Relaxed structures: Hf2ZrSi3N8

In Hf2ZrSi3N8, every Si atom was replaced by Ge or Sn. Each began in the structure of Hf2ZrSi3N8, and the atoms and the lattice relaxed within its symmetry.

Hf2ZrGe3N8 (P1), held on the lattice of Hf2ZrSi3N8, relaxed in PBEsol:
14
Lattice="4.5716 -2.6449 -2.2208 -4.5753 -2.6462 -2.227 -0.0008 5.3003 -2.235" pbc="T T T"
N -1.912 -1.773 -4.25
N 2.484 -0.778 -4.255
N -0.578 2.557 -4.259
Hf -0.143 -3.423 -4.023
Zr 3.024 1.6 -4.024
Hf -2.895 1.838 -4.029
N 1.869 -3.751 -3.556
N -4.174 0.243 -3.56
N 2.3 3.532 -3.56
N -0.004 0.005 -3.134
Ge -1.38 -1.129 -2.596
Ge 1.664 -0.625 -2.598
Ge -0.29 1.768 -2.603
N 0.003 0.001 -0.33
